Relaxed structures: ScIn4N5

The outermost plane of In on both faces of a (100) film of ScIn4N5 was replaced by Al, Ga or Y. The film has 20 atoms in its cell. They relaxed, at the in-plane lattice that an earlier step gave it.

A (100) film of ScIn4N5, about 7 Å thick ({310} on the underlying cubic axes), relaxed in PBEsol (VASP):
20
Lattice="7.2879 0 0 0 4.642 0 0 0 19.6154" pbc="T T F"
N 0 0 6.029
In 0 2.321 6.029
In 1.589 0 7.575
In 5.699 0 7.576
N 1.613 2.321 7.582
N 5.675 2.321 7.582
N 3.644 0 8.274
Sc 3.644 2.321 8.338
N 0 0 9.191
In 0 2.321 9.155
N 3.643 2.321 10.425
In 3.643 0 10.46
Sc 0 0 11.277
N 0 2.321 11.341
N 2.031 0 12.034
N 5.257 0 12.033
In 2.055 2.321 12.04
In 5.232 2.321 12.04
In 3.644 0 13.586
N 3.644 2.321 13.587

A (100) film of ScIn4N5, about 7 Å thick ({310} on the underlying cubic axes), with Al for the outermost In, relaxed in PBEsol (VASP):
20
Lattice="7.2879 0 0 0 4.642 0 0 0 20.5576" pbc="T T F"
N 0 0 6.566
Al 0 2.321 6.895
In 1.566 0 8.043
In 5.72 0 8.041
N 1.537 2.321 8.031
N 5.749 2.321 8.029
N 3.643 0 8.664
Sc 3.644 2.321 8.732
In 7.286 2.321 9.716
N 7.286 0 9.759
In 3.646 0 10.841
N 3.646 2.321 10.799
Sc 0 0 11.825
N 0.001 2.321 11.894
N 2.107 0 12.526
N 5.183 0 12.529
In 2.078 2.321 12.514
In 5.212 2.321 12.516
Al 3.644 0 13.663
N 3.644 2.321 13.991

A (100) film of ScIn4N5, about 7 Å thick ({310} on the underlying cubic axes), with Ga for the outermost In, relaxed in PBEsol (VASP):
20
Lattice="7.2879 0 0 0 4.642 0 0 0 20.5576" pbc="T T F"
N 0 0 6.569
Ga 0 2.321 6.789
In 1.571 0 8.045
In 5.716 0 8.044
N 1.555 2.321 8.042
N 5.732 2.321 8.042
N 3.644 0 8.68
Sc 3.644 2.321 8.746
N -0.001 0 9.74
In 7.287 2.321 9.695
N 3.645 2.321 10.818
In 3.645 0 10.863
Sc 0 0 11.812
N 0 2.321 11.878
N 2.089 0 12.515
N 5.199 0 12.516
In 2.073 2.321 12.512
In 5.216 2.321 12.514
Ga 3.644 0 13.768
N 3.644 2.321 13.989

A (100) film of ScIn4N5, about 7 Å thick ({310} on the underlying cubic axes), with Y for the outermost In, relaxed in PBEsol (VASP):
20
Lattice="7.2879 0 0 0 4.642 0 0 0 20.5576" pbc="T T F"
N -0.001 0 6.4
Y 0 2.321 6.518
In 1.577 0 8.014
In 5.712 0 8.015
N 1.619 2.321 8.08
N 5.669 2.321 8.081
N 3.644 0 8.728
Sc 3.644 2.321 8.844
N 0.001 0 9.633
In 0.001 2.321 9.643
In 3.643 0 10.914
N 3.643 2.321 10.925
Sc 0 0 11.713
N 0 2.321 11.829
N 2.025 0 12.478
N 5.263 0 12.476
In 2.067 2.321 12.544
In 5.22 2.321 12.543
Y 3.644 0 14.04
N 3.644 2.321 14.158
